Relaxed structures: Y2CoPtC

In Y2CoPtC, a fraction x of the C atoms was replaced by B. Every composition used one cell of 10 atoms with 2 of these sites, and the atoms and the lattice relaxed.

Y2CoPtC (P4/mmm), relaxed in GAM (VASP):
{"group": "P4/mmm", "cell": {"a": 5.005, "c": 3.595}, "sites": [["C", "1b", 0, 0, 0.5], ["Co", "1a", 0, 0, 0], ["Pt", "1c", 0.5, 0.5, 0], ["Y", "2e", 0, 0.5, 0.5]]}

Y4Co2Pt2BC (I4/mmm), relaxed in PBEsol (our DFT code):
{"group": "I4/mmm", "cell": {"a": 6.958, "c": 7.228}, "sites": [["B", "2a", 0, 0, 0], ["C", "2b", 0, 0, 0.5], ["Co", "4e", 0, 0, 0.2533], ["Pt", "4d", 0, 0.5, 0.25], ["Y", "8h", 0.2469, 0.2469, 0.5]]}

Y4Co2Pt2BC (I4/mmm), relaxed in GAM (VASP):
{"group": "I4/mmm", "cell": {"a": 7.092, "c": 7.331}, "sites": [["B", "2a", 0, 0, 0], ["C", "2b", 0, 0, 0.5], ["Co", "4e", 0, 0, 0.2555], ["Pt", "4d", 0, 0.5, 0.25], ["Y", "8h", 0.2483, 0.2483, 0.5]]}

Y4Co2Pt2BC (I4/mmm), relaxed in HSE06 (our DFT code):
{"group": "I4/mmm", "cell": {"a": 7.036, "c": 7.226}, "sites": [["B", "2a", 0, 0, 0], ["C", "2b", 0, 0, 0.5], ["Co", "4e", 0, 0, 0.254], ["Pt", "4d", 0, 0.5, 0.25], ["Y", "8h", 0.247, 0.247, 0.5]]}

Y2CoPtB (P4/mmm), relaxed in PBEsol (our DFT code):
{"group": "P4/mmm", "cell": {"a": 4.961, "c": 3.642}, "sites": [["B", "1b", 0, 0, 0.5], ["Co", "1a", 0, 0, 0], ["Pt", "1c", 0.5, 0.5, 0], ["Y", "2e", 0, 0.5, 0.5]]}
